Crystal record: AuScPb2 (Fm-3m)

AuScPb2 was modelled from AuCuZn2 (Fm-3m) by replacing Cu by Sc, then replacing Zn by Pb.

Method
VASP relaxed the cell in PBE, with PBE PAW potentials (Sc_sv, Au, Pb_d), a 450 eV cutoff, Gaussian smearing of 0.1 eV. A copy was also relaxed with the machine-learned potential PET-MAD-S 1.6, r2SCAN (GPAW) and LDA (GPAW).

Computing times, on virtual CPUs of a shared server
Method | k-points | One run
PBE (VASP) | 9×9×9 | not given
LDA (GPAW) | 9×9×9 | 2.5 min on 2 CPUs
r2SCAN (GPAW) | 9×9×9 | 4.1 min on 4 CPUs
PET-MAD-S 1.6 | n/a | under 1 s on 1 CPU
One run is the wall time to compute the 4-atom cell from scratch, at fixed geometry with those k-points, plus any analysis of its bands, orbitals and charges, which differs between methods.

A machine-learned potential finds that this structure, once disturbed, distorts and gains at least 227 meV per atom. The density of states is a broadened average over interpolated bands, and can be 20% or more from the value at the Fermi level itself. The Fermi velocity is from interpolated bands, which at times puts it 10 to 20% too low.

Structure
The crystal is cubic (Fm-3m). Its primitive cell in JSON:
{"lattice_angstrom": [[0.0, 3.6685, 3.6685], [3.6685, 0.0, 3.6685], [3.6685, 3.6685, 0.0]], "species": ["Sc", "Pb", "Pb", "Au"], "fractional": [[0.5, 0.5, 0.5], [0.75, 0.75, 0.75], [0.25, 0.25, 0.25], [0.0, 0.0, 0.0]]}

Properties
Property | PBE | PET-MAD-S 1.6 | r2SCAN | LDA
Formation energy (eV/atom) | −0.062 | −0.035 | n/a | −0.129
Volume per atom (Å³) | 24.68 | 24.25 | 23.98 | 22.40
Density of states at E_F (states/eV per atom) | 0.89 | n/a | 0.81 | 0.82
Highest phonon at Γ (cm⁻¹) | 123 | 105 | n/a | 139
Mean Fermi velocity (10⁵ m/s) | 4.6 | n/a | 5.2 | 5.0

It has no band gap in PBE, and the states at the Fermi level are mainly Sc d.

Stability
At 0 K, PBE finds almost no stiffness against one strain, though PBE in the program GPAW finds no imaginary vibration at the zone centre.